Relaxed structures: BaMgGa

In BaMgGa, a fraction x of the Ga atoms was replaced by Al. Every composition used one cell of 12 atoms with 4 of these sites, and the atoms and the lattice relaxed.

BaMgGa (P4/nmm), relaxed in PBEsol (VASP):
{"group": "P4/nmm", "origin": 2, "cell": {"a": 4.701, "c": 7.971}, "sites": [["Ba", "2c", 0.25, 0.25, 0.6599], ["Ga", "2c", 0.25, 0.25, 0.204], ["Mg", "2a", 0.25, 0.75, 0]]}

Ba4Mg4AlGa3 (I4mm), relaxed in PBEsol (VASP):
{"group": "I4mm", "cell": {"a": 6.69, "c": 15.984}, "sites": [["Al", "2a", 0, 0, 0.1501], ["Ba", "2a", 0, 0, 0.4176], ["Ba", "2a", 0, 0, 0.9201], ["Ba", "4b", 0, 0.5, 0.0794], ["Ga", "2a", 0, 0, 0.6459], ["Ga", "4b", 0, 0.5, 0.3519], ["Mg", "8c", 0.2454, 0.2454, 0.7509]]}

Ba2Mg2AlGa (Imma), relaxed in PBEsol (VASP):
{"group": "Imma", "cell": {"a": 6.719, "b": 6.75, "c": 16.014}, "sites": [["Al", "4e", 0, 0.25, 0.3492], ["Ba", "4e", 0, 0.25, 0.0821], ["Ba", "4e", 0, 0.25, 0.5792], ["Ga", "4e", 0, 0.25, 0.8543], ["Mg", "8g", 0.25, 0.0104, 0.75]]}

Ba4Mg4Al3Ga (I4mm), relaxed in PBEsol (VASP):
{"group": "I4mm", "cell": {"a": 6.77, "c": 16.08}, "sites": [["Al", "2a", 0, 0, 0.849], ["Al", "4b", 0, 0.5, 0.1481], ["Ba", "2a", 0, 0, 0.0788], ["Ba", "2a", 0, 0, 0.5815], ["Ba", "4b", 0, 0.5, 0.4182], ["Ga", "2a", 0, 0, 0.3543], ["Mg", "8c", 0.2446, 0.2446, 0.2509]]}

BaMgAl (P4/nmm), relaxed in r2SCAN (VASP):
{"group": "P4/nmm", "origin": 2, "cell": {"a": 4.883, "c": 8.176}, "sites": [["Al", "2c", 0.25, 0.25, 0.1982], ["Ba", "2c", 0.25, 0.25, 0.6667], ["Mg", "2a", 0.25, 0.75, 0]]}

BaMgAl (P4/nmm), relaxed in PBEsol (VASP):
{"group": "P4/nmm", "origin": 2, "cell": {"a": 4.813, "c": 8.073}, "sites": [["Al", "2c", 0.25, 0.25, 0.2035], ["Ba", "2c", 0.25, 0.25, 0.6629], ["Mg", "2a", 0.25, 0.75, 0]]}
